Relaxed structures: TaNb2Se6H3

In TaNb2Se6H3, every Se atom was replaced by S or Te. Each began in the structure of TaNb2Se6H3, and the atoms and the lattice relaxed within its symmetry.

TaNb2Se6H3 (Cm), relaxed in r2SCAN+D3(BJ) (our DFT code):
{"group": "Cm", "cell": {"a": 5.919, "b": 10.253, "c": 6.932, "beta": 106.54}, "sites": [["H", "2a", 0.4999, 0.5, 0.0005], ["H", "4b", 0.0003, 0.3332, 0.0005], ["Nb", "4b", 0.3333, 0.3333, 0.9997], ["Se", "2a", 0.078, 0.5, 0.7368], ["Se", "2a", 0.2535, 0.5, 0.2632], ["Se", "4b", 0.0794, 0.1662, 0.7368], ["Se", "4b", 0.2548, 0.1662, 0.2632], ["Ta", "2a", 0.3332, 0, 0.9997]]}

TaNb2Se6H3 (Cm), relaxed in LDA (GPAW):
{"group": "Cm", "cell": {"a": 5.834, "b": 10.105, "c": 6.722, "beta": 106.8}, "sites": [["H", "2a", 0.4995, 0.5, 0.0011], ["H", "4b", 0.0008, 0.3329, 0.0012], ["Nb", "4b", 0.3331, 0.3333, 0.9994], ["Se", "2a", 0.076, 0.5, 0.7293], ["Se", "2a", 0.2564, 0.5, 0.2704], ["Se", "4b", 0.0767, 0.1665, 0.7293], ["Se", "4b", 0.2569, 0.1665, 0.2704], ["Ta", "2a", 0.3331, 0, 0.9993]]}

TaNb2Se6H3 (Cm), relaxed in SCAN+rVV10 (VASP):
{"group": "Cm", "cell": {"a": 5.918, "b": 10.246, "c": 6.991, "beta": 106.25}, "sites": [["H", "2a", 0.1663, 0.5, 0.9995], ["H", "4b", 0.1666, 0.1666, 0.9995], ["Nb", "4b", 0.3334, 0.3333, 0.0002], ["Se", "2a", 0.0873, 0, 0.2604], ["Se", "2a", 0.4151, 0.5, 0.7396], ["Se", "4b", 0.0855, 0.334, 0.2605], ["Se", "4b", 0.4133, 0.166, 0.7396], ["Ta", "2a", 0.3334, 0, 0.0003]]}

TaNb2Se6H3 (Cm), relaxed in r2SCAN+D3(BJ)+SOC (our DFT code):
{"group": "Cm", "cell": {"a": 5.919, "b": 10.252, "c": 6.932, "beta": 106.54}, "sites": [["H", "2a", 0.4998, 0.5, 0.0005], ["H", "4b", 0.0003, 0.3332, 0.0005], ["Nb", "4b", 0.3333, 0.3333, 0.9997], ["Se", "2a", 0.0779, 0.5, 0.7368], ["Se", "2a", 0.2534, 0.5, 0.2632], ["Se", "4b", 0.0794, 0.1662, 0.7368], ["Se", "4b", 0.2549, 0.1662, 0.2632], ["Ta", "2a", 0.3332, 0, 0.9997]]}

TaNb2Se6H3 (Cm), relaxed in HSE06+D3(BJ) (our DFT code):
{"group": "Cm", "cell": {"a": 5.831, "b": 10.1, "c": 6.641, "beta": 106.95}, "sites": [["H", "2a", 0.1674, 0.5, 0.999], ["H", "4b", 0.1658, 0.1672, 0.999], ["Nb", "4b", 0.3335, 0.3333, 0.0006], ["Se", "2a", 0.0912, 0, 0.274], ["Se", "2a", 0.4093, 0.5, 0.7263], ["Se", "4b", 0.0909, 0.3334, 0.274], ["Se", "4b", 0.4091, 0.1666, 0.7263], ["Ta", "2a", 0.3335, 0, 0.0006]]}

TaNb2S6H3 (Cm), relaxed in rVV10 (our DFT code):
{"group": "Cm", "cell": {"a": 5.838, "b": 10.111, "c": 6.587, "beta": 107.18}, "sites": [["H", "2a", 0.4988, 0.5, 0.0006], ["H", "4b", 0.0009, 0.3326, 0.0006], ["Nb", "4b", 0.3332, 0.3333, 0.9997], ["S", "2a", 0.0777, 0.5, 0.7373], ["S", "2a", 0.2529, 0.5, 0.2627], ["S", "4b", 0.0798, 0.166, 0.7372], ["S", "4b", 0.2549, 0.166, 0.2627], ["Ta", "2a", 0.3332, 0, 0.9997]]}

TaNb2S6H3 (Cm), relaxed in SCAN+rVV10 (VASP):
{"group": "Cm", "cell": {"a": 5.754, "b": 9.963, "c": 6.619, "beta": 106.59}, "sites": [["H", "2a", 0.4994, 0.5, 0.0004], ["H", "4b", 0.0006, 0.3329, 0.0005], ["Nb", "4b", 0.3332, 0.3334, 0.9998], ["S", "2a", 0.0809, 0.5, 0.7435], ["S", "2a", 0.2493, 0.5, 0.2565], ["S", "4b", 0.0833, 0.1659, 0.7436], ["S", "4b", 0.2515, 0.1659, 0.2564], ["Ta", "2a", 0.3333, 0, 0.9998]]}

TaNb2S6H3 (Cm), relaxed in r2SCAN+D3(BJ)+SOC (our DFT code):
{"group": "Cm", "cell": {"a": 5.755, "b": 9.968, "c": 6.554, "beta": 107.02}, "sites": [["H", "2a", 0.4989, 0.5, 0.0005], ["H", "4b", 0.0008, 0.3327, 0.0005], ["Nb", "4b", 0.3333, 0.3333, 0.9998], ["S", "2a", 0.0785, 0.5, 0.7401], ["S", "2a", 0.2517, 0.5, 0.2599], ["S", "4b", 0.0808, 0.1659, 0.7401], ["S", "4b", 0.2541, 0.1659, 0.2599], ["Ta", "2a", 0.3332, 0, 0.9997]]}

TaNb2S6H3 (Cm), relaxed in HSE06+D3(BJ) (our DFT code):
{"group": "Cm", "cell": {"a": 5.683, "b": 9.844, "c": 6.307, "beta": 107.39}, "sites": [["H", "2a", 0.4984, 0.5, 0.0009], ["H", "4b", 0.0013, 0.3324, 0.0009], ["Nb", "4b", 0.3332, 0.3333, 0.9995], ["S", "2a", 0.0768, 0.5, 0.731], ["S", "2a", 0.2552, 0.5, 0.2688], ["S", "4b", 0.0778, 0.1663, 0.731], ["S", "4b", 0.2561, 0.1664, 0.2688], ["Ta", "2a", 0.3332, 0, 0.9995]]}

TaNb2S6H3 (Cm), relaxed in LDA (SIESTA):
{"group": "Cm", "cell": {"a": 5.687, "b": 9.85, "c": 6.32, "beta": 107.47}, "sites": [["H", "2a", 0.166, 0.5, 0.9984], ["H", "4b", 0.1662, 0.1666, 0.9983], ["Nb", "4b", 0.3336, 0.3333, 0.0007], ["S", "2a", 0.0916, 0, 0.2703], ["S", "2a", 0.4115, 0.5, 0.7304], ["S", "4b", 0.0895, 0.334, 0.2703], ["S", "4b", 0.4093, 0.1659, 0.7304], ["Ta", "2a", 0.3336, 0, 0.0009]]}

TaNb2Te6H3 (Cm), relaxed in rVV10 (our DFT code):
{"group": "Cm", "cell": {"a": 6.308, "b": 10.926, "c": 7.671, "beta": 105.91}, "sites": [["H", "2a", 0.0024, 0, 0.0006], ["H", "4b", 0.4991, 0.1656, 0.0007], ["Nb", "4b", 0.3332, 0.3333, 0.9996], ["Ta", "2a", 0.3332, 0, 0.9996], ["Te", "2a", 0.078, 0.5, 0.7337], ["Te", "2a", 0.2555, 0.5, 0.2662], ["Te", "4b", 0.0779, 0.1667, 0.7338], ["Te", "4b", 0.2553, 0.1667, 0.2662]]}

TaNb2Te6H3 (Cm), relaxed in LDA (GPAW):
{"group": "Cm", "cell": {"a": 6.103, "b": 10.571, "c": 7.366, "beta": 106.02}, "sites": [["H", "2a", 0.1654, 0.5, 0.9987], ["H", "4b", 0.1666, 0.1663, 0.9987], ["Nb", "4b", 0.3336, 0.3333, 0.0008], ["Ta", "2a", 0.3336, 0, 0.0008], ["Te", "2a", 0.09, 0, 0.2708], ["Te", "2a", 0.4096, 0.5, 0.7295], ["Te", "4b", 0.0903, 0.3332, 0.2708], ["Te", "4b", 0.4101, 0.1668, 0.7295]]}

TaNb2Te6H3 (Cm), relaxed in SCAN+rVV10 (VASP):
{"group": "Cm", "cell": {"a": 6.181, "b": 10.71, "c": 7.685, "beta": 105.58}, "sites": [["H", "2a", 0.1639, 0.5, 0.9994], ["H", "4b", 0.1678, 0.1654, 0.9994], ["Nb", "4b", 0.3335, 0.3333, 0.0004], ["Ta", "2a", 0.3335, 0, 0.0003], ["Te", "2a", 0.0874, 0, 0.2605], ["Te", "2a", 0.4134, 0.5, 0.7395], ["Te", "4b", 0.0868, 0.3335, 0.2606], ["Te", "4b", 0.4129, 0.1665, 0.7395]]}

TaNb2Te6H3 (Cm), relaxed in r2SCAN+D3(BJ)+SOC (our DFT code):
{"group": "Cm", "cell": {"a": 6.212, "b": 10.759, "c": 7.611, "beta": 105.78}, "sites": [["H", "2a", 0.1646, 0.5, 0.9994], ["H", "4b", 0.1674, 0.1657, 0.9994], ["Nb", "4b", 0.3334, 0.3333, 0.0003], ["Ta", "2a", 0.3335, 0, 0.0004], ["Te", "2a", 0.088, 0, 0.2636], ["Te", "2a", 0.4123, 0.5, 0.7365], ["Te", "4b", 0.0878, 0.3334, 0.2636], ["Te", "4b", 0.4121, 0.1666, 0.7365]]}

TaNb2Te6H3 (Cm), relaxed in HSE06+D3(BJ) (our DFT code):
{"group": "Cm", "cell": {"a": 6.093, "b": 10.553, "c": 7.228, "beta": 106.3}, "sites": [["H", "2a", 0.001, 0, 0.0015], ["H", "4b", 0.0003, 0.3336, 0.0015], ["Nb", "4b", 0.333, 0.3333, 0.9991], ["Ta", "2a", 0.333, 0, 0.9991], ["Te", "2a", 0.075, 0.5, 0.7233], ["Te", "2a", 0.2592, 0.5, 0.2763], ["Te", "4b", 0.0743, 0.1669, 0.7233], ["Te", "4b", 0.2584, 0.1669, 0.2763]]}

TaNb2S6H3 (Cm), held on the lattice of TaNb2Se6H3, relaxed in r2SCAN+D3(BJ) (our DFT code):
{"group": "Cm", "cell": {"a": 5.919, "b": 10.253, "c": 6.932, "beta": 106.54}, "sites": [["H", "2a", 0.498, 0.5, 0.0002], ["H", "4b", 0.0011, 0.3323, 0.0002], ["Nb", "4b", 0.3333, 0.3333, 0], ["S", "2a", 0.0839, 0.5, 0.7579], ["S", "2a", 0.2453, 0.5, 0.2422], ["S", "4b", 0.087, 0.1656, 0.7579], ["S", "4b", 0.2484, 0.1656, 0.2422], ["Ta", "2a", 0.3333, 0, 0]]}

TaNb2S6H3 (Cm), held on the lattice of TaNb2Se6H3, relaxed in rVV10 (our DFT code):
{"group": "Cm", "cell": {"a": 6.01, "b": 10.41, "c": 6.984, "beta": 106.67}, "sites": [["H", "2a", 0.1688, 0.5, 0.9998], ["H", "4b", 0.1655, 0.1678, 0.9998], ["Nb", "4b", 0.3333, 0.3333, 0], ["S", "2a", 0.0834, 0, 0.244], ["S", "2a", 0.4207, 0.5, 0.7559], ["S", "4b", 0.0803, 0.3344, 0.244], ["S", "4b", 0.4176, 0.1656, 0.7559], ["Ta", "2a", 0.3334, 0, 0.0001]]}

TaNb2S6H3 (Cm), held on the lattice of TaNb2Se6H3, relaxed in SCAN+rVV10 (VASP):
{"group": "Cm", "cell": {"a": 5.918, "b": 10.246, "c": 6.989, "beta": 106.21}, "sites": [["H", "2a", 0.4983, 0.5, 0.0002], ["H", "4b", 0.001, 0.3325, 0.0002], ["Nb", "4b", 0.3333, 0.3333, 0], ["S", "2a", 0.0854, 0.5, 0.7609], ["S", "2a", 0.243, 0.5, 0.239], ["S", "4b", 0.089, 0.1655, 0.7611], ["S", "4b", 0.2468, 0.1654, 0.239], ["Ta", "2a", 0.3333, 0, 0.9999]]}

TaNb2S6H3 (Cm), held on the lattice of TaNb2Se6H3, relaxed in r2SCAN+D3(BJ)+SOC (our DFT code):
{"group": "Cm", "cell": {"a": 5.919, "b": 10.251, "c": 6.932, "beta": 106.54}, "sites": [["H", "2a", 0.498, 0.5, 0.0002], ["H", "4b", 0.0011, 0.3323, 0.0002], ["Nb", "4b", 0.3333, 0.3333, 0], ["S", "2a", 0.0837, 0.5, 0.7579], ["S", "2a", 0.2451, 0.5, 0.2421], ["S", "4b", 0.0871, 0.1655, 0.7579], ["S", "4b", 0.2485, 0.1656, 0.2421], ["Ta", "2a", 0.3333, 0, 0]]}

TaNb2S6H3 (Cm), held on the lattice of TaNb2Se6H3, relaxed in HSE06+D3(BJ) (our DFT code):
{"group": "Cm", "cell": {"a": 5.831, "b": 10.1, "c": 6.646, "beta": 107.07}, "sites": [["H", "2a", 0.4976, 0.5, 0.0003], ["H", "4b", 0.0013, 0.3321, 0.0003], ["Nb", "4b", 0.3333, 0.3333, 0.9999], ["S", "2a", 0.0811, 0.5, 0.7476], ["S", "2a", 0.25, 0.5, 0.2524], ["S", "4b", 0.0828, 0.1661, 0.7476], ["S", "4b", 0.2517, 0.1661, 0.2524], ["Ta", "2a", 0.3333, 0, 0.9999]]}

TaNb2S6H3 (Cm), held on the lattice of TaNb2Se6H3, relaxed in LDA (SIESTA):
{"group": "Cm", "cell": {"a": 5.866, "b": 10.162, "c": 6.727, "beta": 106.89}, "sites": [["H", "2a", 0.4998, 0.5, 0.0003], ["H", "4b", 0.0003, 0.3332, 0.0003], ["Nb", "4b", 0.3333, 0.3333, 0.9999], ["S", "2a", 0.0815, 0.5, 0.7508], ["S", "2a", 0.2477, 0.5, 0.2492], ["S", "4b", 0.0847, 0.1656, 0.7508], ["S", "4b", 0.2507, 0.1656, 0.2492], ["Ta", "2a", 0.3333, 0, 0.9999]]}
